Relaxed structures: ScAsSe2Te

Sheets with different numbers of (0001) layers were taken from layered ScAsSe2Te, stacked as in the bulk. Indices refer to the conventional cell of the ordered crystal (R3m). Each sheet stands free in vacuum, and its atoms and in-plane lattice relaxed.

A sheet of ScAsSe2Te (R3m), 1 layer, relaxed in PBE+D3(BJ) (VASP):
5
Lattice="3.8881 0 0 -1.944 3.3672 0 0 0 19.5423" pbc="T T F"
Te 0 0 6.545
As 0 2.245 8.163
Se 1.944 1.122 9.908
Sc 0 0 11.654
Se 0 2.245 12.983

A sheet of ScAsSe2Te (R3m), 2 layers, relaxed in PBE+D3(BJ) (VASP):
10
Lattice="3.8855 0 0 -1.9428 3.365 0 0 0 28.7944" pbc="T T F"
Te 0 0 6.457
As 0 2.243 8.067
Se 1.943 1.122 9.831
Sc 0 0 11.546
Se 0 2.243 12.896
Te 1.943 1.122 15.886
As 0 0 17.5
Se 0 2.243 19.257
Sc 1.943 1.122 20.998
Se 0 0 22.329

A sheet of ScAsSe2Te (R3m), 3 layers, relaxed in PBE+D3(BJ) (VASP):
15
Lattice="3.884 0 0 -1.942 3.3636 0 0 0 38.0465" pbc="T T F"
Te 0 0 6.433
As 0 2.242 8.032
Se 1.942 1.121 9.806
Sc 0 0 11.504
Se 0 2.242 12.872
Te 1.942 1.121 15.789
As 0 0 17.392
Se 0 2.242 19.195
Sc 1.942 1.121 20.88
Se 0 0 22.249
Te 0 2.242 25.162
As 1.942 1.121 26.775
Se 0 0 28.553
Sc 0 2.242 30.282
Se 1.942 1.121 31.62
